Hf5TaAlC3 (P3m1)

Hf5TaAlC3 was built from Ti5TaSiC3 (P3m1; itself made from Ti3C2 by substitution) by replacing Ti by Hf, then replacing Si by Al.

VASP relaxed the cell in r2SCAN, with PBE PAW potentials (C, Al, Hf_pv, Ta_pv), a 520 eV cutoff, Gaussian smearing of 0.1 eV. That geometry also served for the hybrid HSE06 (VASP). A copy was also relaxed with PBEsol (VASP) and the machine-learned potential MACE-MPA-0.

Computing times, on virtual CPUs of a shared Intel Xeon server
Method | k-points | One run
r2SCAN (VASP) | 11×11×2 | 3.2 min on 4 CPUs
PBEsol (VASP) | 11×11×2 | 4.8 min on 1 CPU
r2SCAN-L (VASP) | 11×11×2 | 7.6 min on 1 CPU
r2SCAN+rVV10 (VASP) | 11×11×2 | 14 min on 1 CPU
HSE06 (VASP) | 10×10×2 | 14 min on 16 CPUs
MACE-MPA-0 | n/a | under 1 s on 1 CPU
One run is the wall time to compute the 10-atom cell from scratch, at fixed geometry with those k-points, plus any analysis of its bands, orbitals and charges, which differs between methods. HSE06 (VASP) takes its exact exchange from every second k-point along each axis.

A machine-learned potential finds that this structure, once disturbed, distorts and gains at least 115 meV per atom. The formation energy's elemental references include diamond-cubic C. HSE06 tends to make a metal's bands too wide and its moments too large, so a GGA is often nearer to measurement. The density of states is a broadened average over interpolated bands, and can be 20% or more from the value at the Fermi level itself.

The crystal is trigonal, P3m1 (No. 156), with a = 3.217 Å, c = 18.093 Å. Its sites are C 1b (1/3, 2/3, 0.9291), 1a (0, 0, 0.3858), 1a (0, 0, 0.0839); Al 1b (1/3, 2/3, 0.5872); Hf 1b (1/3, 2/3, 0.3179), 1b (1/3, 2/3, 0.1492), 1a (0, 0, 0.7126), 1c (2/3, 1/3, 0.0080), 1c (2/3, 1/3, 0.4568); Ta 1a (0, 0, 0.8693).

Formation energy (eV/atom): r2SCAN gives −0.601, PBEsol gives −0.538, MACE-MPA-0 gives −0.511
Volume per atom (Å³): r2SCAN gives 16.21, PBEsol gives 15.91, MACE-MPA-0 gives 16.38
Density of states at E_F (states/eV per atom): r2SCAN gives 0.50, HSE06 gives 0.35, PBEsol gives 0.52

It has no band gap in r2SCAN, and the states at the Fermi level are mainly Hf d and Ta d. It has none in HSE06 either.

At 0 K, MACE-MPA-0 finds it unstable, with imaginary vibration at the zone centre (down to 52i cm⁻¹).